Tetragonal LuIrSi3 from first principles

This crystal was built from YIrSi3 (I4mm) by replacing Y by Lu.

Method
Structure relaxed by PBEsol in our DFT code. Relaxed separately: the hybrid HSE06 (our DFT code), the machine-learned potential PET-OMat-S and OFR2 (VASP).

Computing times, on virtual CPUs of a shared AMD EPYC server
Method | k-points | One run
PBEsol (our DFT code) | 9×9×9 | 27 s on 1 CPU
r2SCAN (VASP) | 9×9×9 | not given
OFR2 (VASP) | 9×9×9 | not given
HSE06 (our DFT code) | 7×7×7 | 57 s on 2 CPUs
PET-OMat-S | n/a | under 1 s on 1 CPU
One run is the wall time to compute the 5-atom cell from scratch, at fixed geometry with those k-points, plus any analysis of its bands, orbitals and charges, which differs between methods.

HSE06 tends to make a metal's bands too wide and its moments too large, so a GGA is often nearer to measurement. OFR2 is an orbital-free form of r2SCAN, made for metals, which takes the density's Laplacian in place of the kinetic energy density. The density of states is a broadened average over interpolated bands, and can be 20% or more from the value at the Fermi level itself.

Structure
The crystal is tetragonal (I4mm). Its primitive cell in POSCAR format:
LuIrSi3
1.0
-4.1105 0 0
0 4.1105 0
2.0553 -2.0553 -4.8637
Si Lu Ir
3 1 1
Direct
0.4158 0.4158 0.8316
0.7675 0.2675 0.5349
0.2675 0.7675 0.5349
0.9999 0.9999 0.9999
0.6517 0.6517 0.3034

Stability
At 0 K, PBEsol finds no imaginary vibration at the zone centre.

Properties
Property | Method and value
Formation energy (eV/atom) | PBEsol gives −0.758, HSE06 gives −0.800, PET-OMat-S gives −0.714, OFR2 gives −0.690
Volume per atom (Å³) | PBEsol gives 16.44, HSE06 gives 16.61, PET-OMat-S gives 16.85, OFR2 gives 16.53
Bulk modulus (GPa) | PBEsol gives 143, HSE06 gives 147, PET-OMat-S gives 132
Density of states at E_F (states/eV per atom) | PBEsol gives 0.26, HSE06 gives 0.19, OFR2 gives 0.25
Shear modulus (GPa) | PBEsol gives 55, HSE06 gives 66, PET-OMat-S gives 45
Debye temperature from elasticity (K) | PBEsol gives 322, HSE06 gives 353, PET-OMat-S gives 293
Highest phonon at Γ (cm⁻¹) | PBEsol gives 446, HSE06 gives 447, PET-OMat-S gives 429

It has no band gap in PBEsol. It has none in HSE06 either.